Relaxed structures: NbFeAs

In NbFeAs, every As atom was replaced by P or Bi. Each began in the structure of NbFeAs, and the atoms and the lattice relaxed within its symmetry.

NbFeAs (F-43m), relaxed in r2SCAN (VASP):
{"group": "F-43m", "cell": {"a": 5.662}, "sites": [["As", "4b", 0, 0, 0.5], ["Fe", "4c", 0.25, 0.25, 0.25], ["Nb", "4a", 0, 0, 0]]}

NbFeAs (F-43m), relaxed in LDA (GPAW):
{"group": "F-43m", "cell": {"a": 5.588}, "sites": [["As", "4b", 0, 0, 0.5], ["Fe", "4c", 0.25, 0.25, 0.25], ["Nb", "4a", 0, 0, 0]]}

NbFeAs (F-43m), relaxed in revTPSS (VASP):
{"group": "F-43m", "cell": {"a": 5.64}, "sites": [["As", "4b", 0, 0, 0.5], ["Fe", "4c", 0.25, 0.25, 0.25], ["Nb", "4a", 0, 0, 0]]}

NbFeP (F-43m), relaxed in PBEsol (VASP):
{"group": "F-43m", "cell": {"a": 5.5}, "sites": [["Fe", "4c", 0.25, 0.25, 0.25], ["Nb", "4a", 0, 0, 0], ["P", "4b", 0, 0, 0.5]]}

NbFeP (F-43m), relaxed in LDA (GPAW):
{"group": "F-43m", "cell": {"a": 5.459}, "sites": [["Fe", "4c", 0.25, 0.25, 0.25], ["Nb", "4a", 0, 0, 0], ["P", "4b", 0, 0, 0.5]]}

NbFeP (F-43m), relaxed in revTPSS (VASP):
{"group": "F-43m", "cell": {"a": 5.509}, "sites": [["Fe", "4c", 0.25, 0.25, 0.25], ["Nb", "4a", 0, 0, 0], ["P", "4b", 0, 0, 0.5]]}

NbFeBi (F-43m), relaxed in r2SCAN (VASP):
{"group": "F-43m", "cell": {"a": 6.046}, "sites": [["Bi", "4b", 0, 0, 0.5], ["Fe", "4c", 0.25, 0.25, 0.25], ["Nb", "4a", 0, 0, 0]]}

NbFeBi (F-43m), relaxed in LDA (GPAW):
{"group": "F-43m", "cell": {"a": 5.951}, "sites": [["Bi", "4b", 0, 0, 0.5], ["Fe", "4c", 0.25, 0.25, 0.25], ["Nb", "4a", 0, 0, 0]]}

NbFeBi (F-43m), relaxed in revTPSS (VASP):
{"group": "F-43m", "cell": {"a": 6.02}, "sites": [["Bi", "4b", 0, 0, 0.5], ["Fe", "4c", 0.25, 0.25, 0.25], ["Nb", "4a", 0, 0, 0]]}

NbFeP (F-43m), held on the lattice of NbFeAs, spin-polarized, relaxed in r2SCAN (VASP):
{"group": "F-43m", "cell": {"a": 5.662}, "sites": [["Fe", "4c", 0.25, 0.25, 0.25], ["Nb", "4a", 0, 0, 0], ["P", "4b", 0, 0, 0.5]]}

NbFeP (F-43m), held on the lattice of NbFeAs, spin-polarized, relaxed in PBEsol (VASP):
{"group": "F-43m", "cell": {"a": 5.633}, "sites": [["Fe", "4c", 0.25, 0.25, 0.25], ["Nb", "4a", 0, 0, 0], ["P", "4b", 0, 0, 0.5]]}

NbFeP (F-43m), held on the lattice of NbFeAs, spin-polarized, relaxed in LDA (GPAW):
{"group": "F-43m", "cell": {"a": 5.588}, "sites": [["Fe", "4c", 0.25, 0.25, 0.25], ["Nb", "4a", 0, 0, 0], ["P", "4b", 0, 0, 0.5]]}

NbFeP (F-43m), held on the lattice of NbFeAs, spin-polarized, relaxed in revTPSS (VASP):
{"group": "F-43m", "cell": {"a": 5.64}, "sites": [["Fe", "4c", 0.25, 0.25, 0.25], ["Nb", "4a", 0, 0, 0], ["P", "4b", 0, 0, 0.5]]}
